Relaxed structures: MgTe

In MgTe, one Te atom in 24 was replaced by Si or Ge. All runs used one cell of 48 atoms, in which the atoms and the lattice relaxed.

Si substituting for Te in MgTe (P63/mmc), 1 in 24, spin-polarized, relaxed in HSE06:
{"group": "R32", "cell": {"a": 14.452, "c": 20.648}, "sites": [["Mg", "18f", 0.0002, 0.8426, 0.9147], ["Mg", "18f", 0.0007, 0.8315, 0.5826], ["Mg", "18f", 0.0009, 0.3357, 0.7497], ["Mg", "18f", 0.001, 0.8323, 0.7488], ["Si", "3a", 0, 0, 0], ["Te", "6c", 0, 0, 0.335], ["Te", "9d", 0, 0.5003, 0], ["Te", "9e", 0, 0.1672, 0.5], ["Te", "9e", 0, 0.6648, 0.5], ["Te", "18f", 0, 0.1674, 0.83], ["Te", "18f", 0.0065, 0.503, 0.6671]]}

Si substituting for Te in MgTe (P63/mmc), 1 in 24, spin-polarized, relaxed in PBEsol:
{"group": "R32", "cell": {"a": 14.378, "c": 20.585}, "sites": [["Mg", "18f", 0.0002, 0.8443, 0.4156], ["Mg", "18f", 0.0008, 0.8311, 0.0825], ["Mg", "18f", 0.0009, 0.8323, 0.249], ["Mg", "18f", 0.0009, 0.3359, 0.2497], ["Si", "3b", 0, 0, 0.5], ["Te", "6c", 0, 0, 0.1649], ["Te", "9d", 0, 0.1671, 0], ["Te", "9d", 0, 0.6642, 0], ["Te", "9e", 0, 0.5002, 0.5], ["Te", "18f", 0.0001, 0.1677, 0.6701], ["Te", "18f", 0.0063, 0.5029, 0.1669]]}

Si substituting for Te in MgTe (P63/mmc), 1 in 24, spin-polarized, relaxed in r2SCAN:
{"group": "R32", "cell": {"a": 14.491, "c": 20.716}, "sites": [["Mg", "18f", 0.0002, 0.8429, 0.4152], ["Mg", "18f", 0.0007, 0.8315, 0.0826], ["Mg", "18f", 0.0007, 0.3354, 0.2497], ["Mg", "18f", 0.0009, 0.8323, 0.249], ["Si", "3b", 0, 0, 0.5], ["Te", "6c", 0, 0, 0.1652], ["Te", "9d", 0, 0.1672, 0], ["Te", "9d", 0, 0.6649, 0], ["Te", "9e", 0, 0.5004, 0.5], ["Te", "18f", 0, 0.1674, 0.3304], ["Te", "18f", 0.006, 0.5026, 0.167]]}

Ge substituting for Te in MgTe (P63/mmc), 1 in 24, spin-polarized, relaxed in HSE06:
{"group": "R32", "cell": {"a": 14.458, "c": 20.66}, "sites": [["Ge", "3b", 0, 0, 0.5], ["Mg", "18f", 0.0003, 0.8413, 0.4142], ["Mg", "18f", 0.0006, 0.8317, 0.0826], ["Mg", "18f", 0.001, 0.8324, 0.2486], ["Mg", "18f", 0.001, 0.3356, 0.2497], ["Te", "6c", 0, 0, 0.165], ["Te", "9d", 0, 0.1672, 0], ["Te", "9d", 0, 0.665, 0], ["Te", "9e", 0, 0.5003, 0.5], ["Te", "18f", 0.0001, 0.1676, 0.3299], ["Te", "18f", 0.0063, 0.503, 0.1672]]}

Ge substituting for Te in MgTe (P63/mmc), 1 in 24, spin-polarized, relaxed in PBEsol:
{"group": "R32", "cell": {"a": 14.385, "c": 20.59}, "sites": [["Ge", "3b", 0, 0, 0.5], ["Mg", "18f", 0.0003, 0.8429, 0.4151], ["Mg", "18f", 0.0007, 0.8313, 0.0825], ["Mg", "18f", 0.0009, 0.8325, 0.2489], ["Mg", "18f", 0.0009, 0.3358, 0.2496], ["Te", "6c", 0, 0, 0.165], ["Te", "9d", 0, 0.1671, 0], ["Te", "9d", 0, 0.6644, 0], ["Te", "9e", 0, 0.5002, 0.5], ["Te", "18f", 0.0001, 0.1678, 0.6701], ["Te", "18f", 0.0061, 0.5029, 0.167]]}

Ge substituting for Te in MgTe (P63/mmc), 1 in 24, spin-polarized, relaxed in r2SCAN:
{"group": "R32", "cell": {"a": 14.495, "c": 20.728}, "sites": [["Ge", "3b", 0, 0, 0.5], ["Mg", "18f", 0.0002, 0.842, 0.4147], ["Mg", "18f", 0.0006, 0.8317, 0.0826], ["Mg", "18f", 0.0008, 0.3354, 0.2497], ["Mg", "18f", 0.0009, 0.8324, 0.2489], ["Te", "6c", 0, 0, 0.1651], ["Te", "9d", 0, 0.1672, 0], ["Te", "9d", 0, 0.665, 0], ["Te", "9e", 0, 0.5004, 0.5], ["Te", "18f", 0.0001, 0.1675, 0.3302], ["Te", "18f", 0.006, 0.5027, 0.1671]]}
